Relaxed structures: La3ReO8

A uniaxial stress strained La3ReO8 along [100]. Positive strain is tensile. The atoms and the rest of the lattice relaxed, so that the only stress is the imposed one.

La3ReO8 (Cmcm), -0.5% uniaxial strain along [100], relaxed in PBEsol (VASP):
{"group": "Cmcm", "cell": {"a": 8.584, "b": 12.372, "c": 6.213}, "sites": [["La", "4c", 0, 0.3972, 0.75], ["La", "8g", 0.2236, 0.1154, 0.75], ["O", "4c", 0, 0.0316, 0.25], ["O", "4c", 0, 0.3382, 0.25], ["O", "8e", 0.1645, 0.5, 0], ["O", "8f", 0, 0.1966, 0.55], ["O", "8g", 0.2211, 0.1873, 0.25], ["Re", "4c", 0, 0.1801, 0.25]]}

La3ReO8 (Cmcm), +0.5% uniaxial strain along [100], relaxed in PBEsol (VASP):
{"group": "Cmcm", "cell": {"a": 8.67, "b": 12.29, "c": 6.204}, "sites": [["La", "4c", 0, 0.3976, 0.75], ["La", "8g", 0.2228, 0.1153, 0.75], ["O", "4c", 0, 0.0313, 0.25], ["O", "4c", 0, 0.3395, 0.25], ["O", "8e", 0.1642, 0.5, 0], ["O", "8f", 0, 0.1972, 0.5508], ["O", "8g", 0.2192, 0.1875, 0.25], ["Re", "4c", 0, 0.1812, 0.25]]}

La3ReO8 (Cmcm), +1% uniaxial strain along [100], relaxed in PBEsol (VASP):
{"group": "Cmcm", "cell": {"a": 8.713, "b": 12.248, "c": 6.2}, "sites": [["La", "4c", 0, 0.3979, 0.75], ["La", "8g", 0.2223, 0.1152, 0.75], ["O", "4c", 0, 0.0311, 0.25], ["O", "4c", 0, 0.3403, 0.25], ["O", "8e", 0.164, 0.5, 0], ["O", "8f", 0, 0.1975, 0.5511], ["O", "8g", 0.2183, 0.1876, 0.25], ["Re", "4c", 0, 0.1817, 0.25]]}

La3ReO8 (Cmcm), +1% uniaxial strain along [100], other dimensions held, relaxed in PBEsol (VASP):
{"group": "Cmcm", "cell": {"a": 8.713, "b": 12.33, "c": 6.208}, "sites": [["La", "4c", 0, 0.398, 0.75], ["La", "8g", 0.223, 0.1155, 0.75], ["O", "4c", 0, 0.0318, 0.25], ["O", "4c", 0, 0.3392, 0.25], ["O", "8e", 0.1639, 0.5, 0], ["O", "8f", 0, 0.1968, 0.5509], ["O", "8g", 0.2184, 0.1878, 0.25], ["Re", "4c", 0, 0.1812, 0.25]]}
